Tetragonal Sr2ZrHfO6 from first principles

This crystal was derived from Sr2ZrTiO6 (Cm; itself made from BaTiO3 by substitution) by replacing Ti by Hf, then relaxing it anew from a structure of space group P4mm.

PBEsol: plane-wave DFT (Quantum ESPRESSO), gave the structure
HSE06@PBE: hybrid DFT (GPAW), at the PBEsol geometry
MACE-MPA-0: machine-learned potential, relaxed for itself

Computing times, on virtual CPUs of a shared server
Method | k-points | One run
PBEsol (Quantum ESPRESSO) | 6×6×3 | 3.6 min on 2 CPUs
r2SCAN (VASP) | 6×6×3 | not given
HSE06@PBE (GPAW) | 3×3×2 | not given
MACE-MPA-0 | n/a | under 1 s on 1 CPU
One run is the wall time to compute the 10-atom cell from scratch, at fixed geometry with those k-points, plus any analysis of its bands, orbitals and charges, which differs between methods.

A machine-learned potential finds that this structure, once disturbed, distorts and gains at least 40 meV per atom. The HSE06@PBE k-mesh misses a band edge, which was reached by a step of 0.18 eV along the PBEsol bands.

{"space_group": "P4mm (No. 99)", "abc_angstrom": [4.107, 4.107, 8.314], "angles": [90, 90, 90], "sites": [["O", "2c", 0, 0.5, 0.2268], ["O", "2c", 0, 0.5, 0.7253], ["O", "1a", 0, 0, 0.9898], ["O", "1a", 0, 0, 0.4876], ["Hf", "1a", 0, 0, 0.2465], ["Sr", "1b", 0.5, 0.5, 0.0195], ["Sr", "1b", 0.5, 0.5, 0.5175], ["Zr", "1a", 0, 0, 0.7469]]}

Band gap (eV): PBEsol gives 3.46, HSE06@PBE gives 5.39
Formation energy (eV/atom): PBEsol gives −3.399, MACE-MPA-0 gives −3.437
Volume per atom (Å³): PBEsol gives 14.02, MACE-MPA-0 gives 14.57
Bulk modulus (GPa): MACE-MPA-0 gives 142

In PBEsol the gap is indirect; the valence edge is mainly O p; the conduction edge is mainly Zr d.

At 0 K, MACE-MPA-0 finds it unstable, with imaginary vibration in a supercell of 40 atoms (down to 146i cm⁻¹). In PBEsol another structure, of space group I4/m, lies 40 meV/atom lower.